Relaxed structures: Cs2AgCl7

One point defect at a time was put into Cs2AgCl7: Cl vacancy (2-fold site); Cl vacancy (4-fold site). The perfect cell has 30 atoms. Its lattice was held, and the atoms relaxed.

Cs2AgCl7 (C2/m), relaxed in r2SCAN:
{"group": "C2/m", "cell": {"a": 13.053, "b": 7.695, "c": 7.699, "beta": 126.14}, "sites": [["Ag", "2a", 0, 0, 0], ["Cl", "2d", 0, 0.5, 0.5], ["Cl", "4i", 0.2173, 0.5, 0.7161], ["Cl", "8j", 0.0004, 0.2139, 0.7866], ["Cs", "4i", 0.25, 0.5, 0.25]]}

Cs2AgCl7 (C2/m), relaxed in PBEsol:
{"group": "C2/m", "cell": {"a": 12.844, "b": 7.56, "c": 7.565, "beta": 126.0}, "sites": [["Ag", "2a", 0, 0, 0], ["Cl", "2d", 0, 0.5, 0.5], ["Cl", "4i", 0.2192, 0.5, 0.7185], ["Cl", "8j", 0.0003, 0.2166, 0.7838], ["Cs", "4i", 0.25, 0, 0.7499]]}

A neutral Cl vacancy (2-fold site) in Cs2AgCl7 (C2/m), 30-atom cell, spin-polarized, relaxed in r2SCAN:
{"group": "C2/m", "cell": {"a": 13.053, "b": 23.084, "c": 7.699, "beta": 126.14}, "sites": [["Ag", "2a", 0, 0, 0], ["Ag", "4g", 0, 0.3388, 0], ["Cl", "4h", 0, 0.1687, 0.5], ["Cl", "4i", 0.2463, 0, 0.2464], ["Cl", "8j", 0, 0.0726, 0.7825], ["Cl", "8j", 0.0001, 0.2672, 0.7875], ["Cl", "8j", 0.0001, 0.41, 0.784], ["Cl", "8j", 0.2172, 0.1688, 0.717], ["Cs", "4i", 0.2467, 0, 0.7466], ["Cs", "8j", 0.2494, 0.1623, 0.2494]]}

A neutral Cl vacancy (4-fold site) in Cs2AgCl7 (C2/m), 30-atom cell, spin-polarized, relaxed in r2SCAN:
29
Lattice="-4.6577 0 6.1306 8.3929 0 6.3786 -6.5253 11.5419 -0.124" pbc="T T T"
Cs -4.464 7.383 1.393
Cl -0.623 1.655 1.497
Cl -2.402 3.815 2.969
Cl -7.114 7.548 4.197
Cl -0.589 3.994 4.321
Cs -0.2 0 4.621
Cs -0.325 7.588 4.606
Cl -3.702 6.144 4.717
Cl -3.754 9.515 4.669
Cl 2.771 2.027 4.793
Cl 2.824 5.398 4.841
Cl -3.473 1.648 4.89
Cl 5.932 0 5.502
Ag -4.778 7.826 5.999
Ag 1.747 3.716 6.122
Ag -4.327 0 6.291
Cl -5.739 6.124 7.342
Cl -5.931 9.475 7.294
Cl 0.594 2.067 7.418
Cl 0.787 5.418 7.466
Cs -2.596 4.159 7.648
Cl -2.404 7.918 7.846
Cl 1.244 9.887 7.752
Cs 3.611 0 8.03
Cl 4.122 3.624 7.97
Cl -0.534 7.726 9.223
Cl 0.563 0 9.737
Cs 1.543 3.953 10.86
Cl -1.605 9.894 11.144

A neutral Cl vacancy (4-fold site) in Cs2AgCl7 (C2/m), 30-atom cell, spin-polarized, relaxed in PBEsol:
29
Lattice="-4.5725 0 6.0267 8.2691 0 6.293 -6.4208 11.3398 -0.1332" pbc="T T T"
Cl -0.858 1.653 1.422
Cs -4.406 7.309 1.397
Cl -2.345 3.779 2.962
Cl -6.959 7.461 4.192
Cl -0.538 3.879 4.326
Cs -0.281 7.427 4.541
Cs -0.202 0 4.583
Cl -3.659 9.245 4.612
Cl 2.762 2.095 4.745
Cl -3.641 5.929 4.653
Cl 6.174 0 4.847
Cl -3.416 1.654 4.828
Cl 2.78 5.411 4.786
Ag -4.668 7.594 5.941
Ag -4.418 0 6.143
Ag 1.753 3.746 6.075
Cl -5.642 5.932 7.276
Cl -5.686 9.245 7.264
Cl 0.735 2.095 7.397
Cl 0.779 5.408 7.409
Cs -2.558 4.031 7.557
Cl 0.991 9.687 7.582
Cl -2.328 7.687 7.743
Cs 3.918 0 7.797
Cl 4.093 3.653 7.876
Cl -0.497 7.561 9.122
Cl 0.068 0 9.51
Cs 1.567 3.913 10.701
Cl -1.568 9.686 10.988
